Crystal record: Zr2PtZnSi4 (P-4m2)

This crystal was modelled from Hf2PtZnSi4 (P-4m2; itself made from ZrCuSi2 by substitution) by replacing Hf by Zr.

How was it computed?
Structure relaxed by PBEsol in the program VASP. Relaxed separately: the machine-learned potential PET-MAD-S 1.6.

Computing times, on virtual CPUs of a shared server
Method | k-points | One run
PBEsol (VASP) | 11×11×5 | 4 min on 1 CPU
PET-MAD-S 1.6 | n/a | under 1 s on 1 CPU
One run is the wall time to compute the 8-atom cell from scratch, at fixed geometry with those k-points, plus any analysis of its bands, orbitals and charges, which differs between methods.

The density of states is a broadened average over interpolated bands, and can be 20% or more from the value at the Fermi level itself.

Where are the atoms?
The crystal is tetragonal (P-4m2). Its primitive cell in fractional coordinates:
a, b, c = 3.708, 3.708, 9.217 Å; α, β, γ = 90°, 90°, 90°
Si 0.5 0 0.8119
Si 0 0.5 0.1881
Si 0.5 0.5 0.5
Si 0 0 0.5
Zn 0 0 0
Zr 0 0.5 0.7282
Zr 0.5 0 0.2718
Pt 0.5 0.5 0

What does the calculation predict?
Method | Formation energy (eV/atom) | Volume per atom (Å³) | Bulk modulus (GPa) | Density of states at E_F (states/eV per atom)
PBEsol | −0.727 | 15.84 | n/a | 0.30
PET-MAD-S 1.6 | −0.663 | 16.25 | 125 | n/a

It has no band gap in PBEsol, and the states at the Fermi level are mainly Zr d and Si p.

What is known of its stability?
At 0 K, PET-MAD-S 1.6 finds no imaginary vibration in a supercell of 32 atoms.